Relaxed structures: Mg2ScZn

One point defect at a time was put into Mg2ScZn: Sc vacancy; Zn vacancy. The perfect cell has 32 atoms. Its lattice was held, and the atoms relaxed.

Mg2ScZn (F-43m), relaxed in PBEsol (VASP):
{"group": "F-43m", "cell": {"a": 6.749}, "sites": [["Mg", "4b", 0, 0, 0.5], ["Mg", "4d", 0.25, 0.25, 0.75], ["Sc", "4a", 0, 0, 0], ["Zn", "4c", 0.25, 0.25, 0.25]]}

Mg2ScZn (F-43m), relaxed in OFR2 (VASP):
{"group": "F-43m", "cell": {"a": 6.737}, "sites": [["Mg", "4b", 0, 0, 0.5], ["Mg", "4d", 0.25, 0.25, 0.75], ["Sc", "4a", 0, 0, 0], ["Zn", "4c", 0.25, 0.25, 0.25]]}

Mg2ScZn (F-43m), relaxed in LDA (CP2K):
{"group": "F-43m", "cell": {"a": 6.696}, "sites": [["Mg", "4b", 0, 0, 0.5], ["Mg", "4d", 0.25, 0.25, 0.75], ["Sc", "4a", 0, 0, 0], ["Zn", "4c", 0.25, 0.25, 0.25]]}

A neutral Sc vacancy in Mg2ScZn (F-43m), 32-atom cell, relaxed in r2SCAN (our DFT code):
{"group": "F-43m", "cell": {"a": 13.584}, "sites": [["Mg", "4c", 0.25, 0.25, 0.25], ["Mg", "4d", 0.25, 0.25, 0.75], ["Mg", "16e", 0.0875, 0.0875, 0.0875], ["Mg", "16e", 0.1295, 0.1295, 0.6295], ["Mg", "24f", 0, 0, 0.2614], ["Sc", "4b", 0, 0, 0.5], ["Sc", "24g", 0.0176, 0.25, 0.25], ["Zn", "16e", 0.1224, 0.1224, 0.3776], ["Zn", "16e", 0.1276, 0.1276, 0.8724]]}

A neutral Sc vacancy in Mg2ScZn (F-43m), 32-atom cell, relaxed in PBEsol (VASP):
{"group": "F-43m", "cell": {"a": 13.497}, "sites": [["Mg", "4c", 0.25, 0.25, 0.25], ["Mg", "4d", 0.25, 0.25, 0.75], ["Mg", "16e", 0.0895, 0.0895, 0.0895], ["Mg", "16e", 0.1293, 0.1293, 0.6293], ["Mg", "24f", 0, 0, 0.2613], ["Sc", "4b", 0, 0, 0.5], ["Sc", "24g", 0.0161, 0.25, 0.25], ["Zn", "16e", 0.1228, 0.1228, 0.3772], ["Zn", "16e", 0.1275, 0.1275, 0.8725]]}

A neutral Sc vacancy in Mg2ScZn (F-43m), 32-atom cell, relaxed in OFR2 (VASP):
{"group": "F-43m", "cell": {"a": 13.474}, "sites": [["Mg", "4c", 0.25, 0.25, 0.25], ["Mg", "4d", 0.25, 0.25, 0.75], ["Mg", "16e", 0.0872, 0.0872, 0.0872], ["Mg", "16e", 0.1294, 0.1294, 0.6294], ["Mg", "24f", 0, 0, 0.2613], ["Sc", "4b", 0, 0, 0.5], ["Sc", "24g", 0.0174, 0.25, 0.25], ["Zn", "16e", 0.1223, 0.1223, 0.3777], ["Zn", "16e", 0.1276, 0.1276, 0.8724]]}

A neutral Sc vacancy in Mg2ScZn (F-43m), 32-atom cell, relaxed in LDA (CP2K):
{"group": "F-43m", "cell": {"a": 13.391}, "sites": [["Mg", "4c", 0.25, 0.25, 0.25], ["Mg", "4d", 0.25, 0.25, 0.75], ["Mg", "16e", 0.0901, 0.0901, 0.0901], ["Mg", "16e", 0.1291, 0.1291, 0.6291], ["Mg", "24f", 0, 0, 0.2614], ["Sc", "4b", 0, 0, 0.5], ["Sc", "24g", 0.0159, 0.25, 0.25], ["Zn", "16e", 0.1235, 0.1235, 0.3765], ["Zn", "16e", 0.1275, 0.1275, 0.8725]]}

A neutral Zn vacancy in Mg2ScZn (F-43m), 32-atom cell, relaxed in r2SCAN (our DFT code):
{"group": "F-43m", "cell": {"a": 13.584}, "sites": [["Mg", "4c", 0.25, 0.25, 0.25], ["Mg", "4d", 0.25, 0.25, 0.75], ["Mg", "16e", 0.1236, 0.1236, 0.8764], ["Mg", "16e", 0.1252, 0.1252, 0.3748], ["Mg", "24f", 0, 0, 0.2517], ["Sc", "16e", 0.1242, 0.1242, 0.1242], ["Sc", "16e", 0.126, 0.126, 0.626], ["Zn", "4b", 0, 0, 0.5], ["Zn", "24g", 0.0004, 0.25, 0.75]]}

A neutral Zn vacancy in Mg2ScZn (F-43m), 32-atom cell, relaxed in PBEsol (VASP):
{"group": "F-43m", "cell": {"a": 13.497}, "sites": [["Mg", "4c", 0.25, 0.25, 0.25], ["Mg", "4d", 0.25, 0.25, 0.75], ["Mg", "16e", 0.1233, 0.1233, 0.8767], ["Mg", "16e", 0.1252, 0.1252, 0.3748], ["Mg", "24f", 0, 0, 0.2516], ["Sc", "16e", 0.1246, 0.1246, 0.1246], ["Sc", "16e", 0.1259, 0.1259, 0.6259], ["Zn", "4b", 0, 0, 0.5], ["Zn", "24g", 0.0006, 0.25, 0.75]]}

A neutral Zn vacancy in Mg2ScZn (F-43m), 32-atom cell, relaxed in OFR2 (VASP):
{"group": "F-43m", "cell": {"a": 13.474}, "sites": [["Mg", "4c", 0.25, 0.25, 0.25], ["Mg", "4d", 0.25, 0.25, 0.75], ["Mg", "16e", 0.1237, 0.1237, 0.8763], ["Mg", "16e", 0.1252, 0.1252, 0.3748], ["Mg", "24f", 0, 0, 0.2517], ["Sc", "16e", 0.1242, 0.1242, 0.1242], ["Sc", "16e", 0.1259, 0.1259, 0.6259], ["Zn", "4b", 0, 0, 0.5], ["Zn", "24g", 0.0004, 0.25, 0.75]]}

A neutral Zn vacancy in Mg2ScZn (F-43m), 32-atom cell, relaxed in LDA (CP2K):
{"group": "F-43m", "cell": {"a": 13.391}, "sites": [["Mg", "4c", 0.25, 0.25, 0.25], ["Mg", "4d", 0.25, 0.25, 0.75], ["Mg", "16e", 0.1231, 0.1231, 0.8769], ["Mg", "16e", 0.125, 0.125, 0.375], ["Mg", "24f", 0, 0, 0.25], ["Sc", "16e", 0.1254, 0.1254, 0.6254], ["Sc", "16e", 0.1258, 0.1258, 0.1258], ["Zn", "4b", 0, 0, 0.5], ["Zn", "24g", 0.0009, 0.25, 0.75]]}
